Relaxed structures: PbZnTe2

Sheets with different numbers of (0001) layers were taken from layered PbZnTe2, stacked as in the bulk. Indices refer to the conventional cell of the ordered crystal (R3m). Each sheet stands free in vacuum, and its atoms and in-plane lattice relaxed.

PbZnTe2 (R3m), relaxed in HSE06+D3 (VASP):
{"group": "R3m", "cell": {"a": 4.346, "c": 25.817}, "sites": [["Pb", "3a", 0, 0, 0.0475], ["Te", "3a", 0, 0, 0.5773], ["Te", "3a", 0, 0, 0.7763], ["Zn", "3a", 0, 0, 0.933]]}

PbZnTe2 (R3m), relaxed in rVV10 (our DFT code):
{"group": "R3m", "cell": {"a": 4.416, "c": 25.424}, "sites": [["Pb", "3a", 0, 0, 0.9517], ["Te", "3a", 0, 0, 0.2201], ["Te", "3a", 0, 0, 0.4264], ["Zn", "3a", 0, 0, 0.0679]]}

PbZnTe2 (R3m), relaxed in r2SCAN+D3(BJ) (our DFT code):
{"group": "R3m", "cell": {"a": 4.333, "c": 25.488}, "sites": [["Pb", "3a", 0, 0, 0.9531], ["Te", "3a", 0, 0, 0.2227], ["Te", "3a", 0, 0, 0.4234], ["Zn", "3a", 0, 0, 0.0668]]}

A sheet of PbZnTe2 (R3m), 1 layer, relaxed in HSE06+D3 (VASP):
4
Lattice="4.3389 0 0 -2.1695 3.7576 0 0 0 18.2476" pbc="T T F"
Te 2.169 1.253 6.524
Pb 0 0 8.143
Zn 0 0 11.128
Te 2.169 1.253 11.71

A sheet of PbZnTe2 (R3m), 1 layer, relaxed in rVV10 (our DFT code):
4
Lattice="4.3885 0 0 -2.1942 3.8005 0 0 0 18.2476" pbc="T T F"
Te 2.194 1.267 6.472
Pb 0 0 8.142
Zn 0 0 11.121
Te 2.194 1.267 11.77

A sheet of PbZnTe2 (R3m), 1 layer, relaxed in r2SCAN+D3(BJ) (our DFT code):
4
Lattice="4.3236 0 0 -2.1618 3.7444 0 0 0 18.2476" pbc="T T F"
Te 2.162 1.248 6.535
Pb 0 0 8.175
Zn 0 0 11.098
Te 2.162 1.248 11.697

A sheet of PbZnTe2 (R3m), 2 layers, relaxed in HSE06+D3 (VASP):
8
Lattice="4.3444 0 0 -2.1722 3.7623 0 0 0 26.7301" pbc="T T F"
Te 2.172 1.254 6.459
Pb 0 0 8.071
Zn 0 0 11.045
Te 2.172 1.254 11.613
Te 0 0 15.093
Pb 0 2.508 16.703
Zn 0 2.508 19.692
Te 0 0 20.263

A sheet of PbZnTe2 (R3m), 2 layers, relaxed in rVV10 (our DFT code):
8
Lattice="4.4013 0 0 -2.2006 3.8116 0 0 0 26.7301" pbc="T T F"
Te 2.201 1.271 6.465
Pb 0 0 8.124
Zn 0 0 11.086
Te 2.201 1.271 11.733
Te 0 0 14.989
Pb 0 2.541 16.652
Zn 0 2.541 19.625
Te 0 0 20.264

A sheet of PbZnTe2 (R3m), 2 layers, relaxed in r2SCAN+D3(BJ) (our DFT code):
8
Lattice="4.3299 0 0 -2.165 3.7498 0 0 0 26.7301" pbc="T T F"
Te 2.165 1.25 6.521
Pb 0 0 8.155
Zn 0 0 11.067
Te 2.165 1.25 11.652
Te 0 0 15.054
Pb 0 2.5 16.686
Zn 0 2.5 19.605
Te 0 0 20.198

A sheet of PbZnTe2 (R3m), 3 layers, relaxed in HSE06+D3 (VASP):
12
Lattice="4.345 0 0 -2.1725 3.7629 0 0 0 35.2126" pbc="T T F"
Te 2.173 1.254 6.366
Pb 0 0 7.979
Zn 0 0 10.958
Te 2.173 1.254 11.525
Te 0 0 15.03
Pb 0 2.509 16.637
Zn 0 2.509 19.61
Te 0 0 20.175
Te 0 2.509 23.664
Pb 2.173 1.254 25.273
Zn 2.173 1.254 28.256
Te 0 2.509 28.831

A sheet of PbZnTe2 (R3m), 3 layers, relaxed in rVV10 (our DFT code):
12
Lattice="4.4067 0 0 -2.2034 3.8163 0 0 0 35.2126" pbc="T T F"
Te 2.203 1.272 6.466
Pb 0 0 8.123
Zn 0 0 11.085
Te 2.203 1.272 11.727
Te 0 0 14.975
Pb 0 2.544 16.631
Zn 0 2.544 19.588
Te 0 0 20.231
Te 0 2.544 23.479
Pb 2.203 1.272 25.138
Zn 2.203 1.272 28.113
Te 0 2.544 28.747

A sheet of PbZnTe2 (R3m), 3 layers, relaxed in r2SCAN+D3(BJ) (our DFT code):
12
Lattice="4.3325 0 0 -2.1663 3.7521 0 0 0 35.2126" pbc="T T F"
Te 2.166 1.251 6.52
Pb 0 0 8.152
Zn 0 0 11.065
Te 2.166 1.251 11.647
Te 0 0 15.037
Pb 0 2.501 16.665
Zn 0 2.501 19.571
Te 0 0 20.153
Te 0 2.501 23.543
Pb 2.166 1.251 25.174
Zn 2.166 1.251 28.093
Te 0 2.501 28.684
